Relaxed structures: ScZrAl

Films of ScZrAl were cut with (100) or (110) faces. Each has the bulk's composition, and bare surfaces. The in-plane lattice was held at the bulk's, and all atoms relaxed.

The (100) surface of ScZrAl (I4mm), 11.0 Å film, relaxed in r2SCAN:
21
Lattice="12.429 0 0 0 3.1808 0 0 0 22.4218" pbc="T T F"
Sc 6.071 1.59 6.461
Zr 2.551 1.59 6.594
Al 10.339 1.59 6.615
Sc 0.065 0 7.877
Zr 8.337 0 7.988
Al 4.28 0 8.211
Al 10.433 1.59 9.428
Zr 2.191 1.59 9.633
Sc 6.261 1.59 9.684
Al 4.19 0 11.211
Zr 8.625 0 11.211
Sc 12.306 0 11.211
Sc 6.261 1.59 12.738
Zr 2.191 1.59 12.788
Al 10.433 1.59 12.994
Al 4.28 0 14.21
Zr 8.337 0 14.434
Sc 0.065 0 14.545
Zr 2.551 1.59 15.828
Al 10.339 1.59 15.807
Sc 6.071 1.59 15.961

The (100) surface of ScZrAl (I4mm), 11.0 Å film, relaxed in PBEsol:
21
Lattice="12.3641 0 0 0 3.1407 0 0 0 22.4218" pbc="T T F"
Sc 6.072 1.57 6.529
Al 10.268 1.57 6.649
Zr 2.531 1.57 6.661
Sc 0.054 0 7.917
Zr 8.294 0 8.054
Al 4.266 0 8.251
Al 10.382 1.57 9.469
Zr 2.167 1.57 9.644
Sc 6.233 1.57 9.711
Al 4.159 0 11.211
Zr 8.57 0 11.211
Sc 12.256 0 11.211
Sc 6.233 1.57 12.711
Zr 2.167 1.57 12.778
Al 10.382 1.57 12.953
Al 4.266 0 14.171
Zr 8.294 0 14.368
Sc 0.054 0 14.505
Zr 2.531 1.57 15.761
Al 10.268 1.57 15.773
Sc 6.072 1.57 15.892

The (110) surface of ScZrAl (I4mm), 11.1 Å film, relaxed in r2SCAN:
15
Lattice="6.609 -0.0159 0 -1.5207 4.2335 0 0 0 21.883" pbc="T T F"
Al 1.895 0.681 6.418
Sc -0.704 2.137 6.421
Zr 2.848 3.413 6.57
Sc 0.006 0.002 8.646
Zr 3.746 1.346 8.68
Al 1.103 2.786 8.713
Al 1.886 0.677 10.941
Sc -0.724 2.13 10.941
Zr 2.94 3.446 10.941
Sc 0.006 0.002 13.237
Zr 3.746 1.346 13.203
Al 1.103 2.786 13.17
Zr 2.848 3.413 15.313
Al 1.895 0.681 15.465
Sc -0.704 2.137 15.462

The (110) surface of ScZrAl (I4mm), 11.1 Å film, relaxed in PBEsol:
15
Lattice="6.5688 -0.0002 0 -1.5015 4.1802 0 0 0 21.883" pbc="T T F"
Al 1.887 0.678 6.516
Sc -0.717 2.102 6.473
Zr 2.867 3.39 6.636
Zr 3.734 1.341 8.715
Al 1.099 2.755 8.732
Sc 5.064 4.179 8.679
Al 1.874 0.673 10.941
Sc -0.72 2.101 10.941
Zr 2.931 3.413 10.941
Zr 3.734 1.341 13.168
Al 1.099 2.755 13.151
Sc 5.064 4.179 13.204
Zr 2.867 3.39 15.247
Al 1.887 0.678 15.367
Sc -0.717 2.102 15.41
